Relaxed structures: In3Ga4PAs6

In In3Ga4PAs6, every P atom was replaced by N or Sb. Each began in the structure of In3Ga4PAs6, and the atoms and the lattice relaxed within its symmetry.

In3Ga4PAs6 (R3m), relaxed in PBEsol (VASP):
{"group": "R3m", "cell": {"a": 4.109, "c": 70.828}, "sites": [["As", "3a", 0, 0, 0.1774], ["As", "3a", 0, 0, 0.3197], ["As", "3a", 0, 0, 0.4653], ["As", "3a", 0, 0, 0.6077], ["As", "3a", 0, 0, 0.7474], ["As", "3a", 0, 0, 0.8953], ["Ga", "3a", 0, 0, 0.1429], ["Ga", "3a", 0, 0, 0.2853], ["Ga", "3a", 0, 0, 0.573], ["Ga", "3a", 0, 0, 0.7128], ["In", "3a", 0, 0, 0.0006], ["In", "3a", 0, 0, 0.4281], ["In", "3a", 0, 0, 0.8582], ["P", "3a", 0, 0, 0.0365]]}

In3Ga4NAs6 (R3m), unstable to distortion according to a learned potential, relaxed in PBEsol (VASP):
{"group": "R3m", "cell": {"a": 4.031, "c": 69.793}, "sites": [["As", "3a", 0, 0, 0.104], ["As", "3a", 0, 0, 0.256], ["As", "3a", 0, 0, 0.3905], ["As", "3a", 0, 0, 0.5366], ["As", "3a", 0, 0, 0.6774], ["As", "3a", 0, 0, 0.8234], ["Ga", "3a", 0, 0, 0.2912], ["Ga", "3a", 0, 0, 0.4256], ["Ga", "3a", 0, 0, 0.7122], ["Ga", "3a", 0, 0, 0.8584], ["In", "3a", 0, 0, 0.1415], ["In", "3a", 0, 0, 0.5743], ["In", "3a", 0, 0, 0.9947], ["N", "3a", 0, 0, 0.964]]}

In3Ga4SbAs6 (R3m), relaxed in PBEsol (VASP):
{"group": "R3m", "cell": {"a": 4.182, "c": 71.847}, "sites": [["As", "3a", 0, 0, 0.1781], ["As", "3a", 0, 0, 0.3171], ["As", "3a", 0, 0, 0.467], ["As", "3a", 0, 0, 0.606], ["As", "3a", 0, 0, 0.7503], ["As", "3a", 0, 0, 0.8947], ["Ga", "3a", 0, 0, 0.144], ["Ga", "3a", 0, 0, 0.283], ["Ga", "3a", 0, 0, 0.5717], ["Ga", "3a", 0, 0, 0.7163], ["In", "3a", 0, 0, 0.4303], ["In", "3a", 0, 0, 0.858], ["In", "3a", 0, 0, 0.9971], ["Sb", "3a", 0, 0, 0.0363]]}
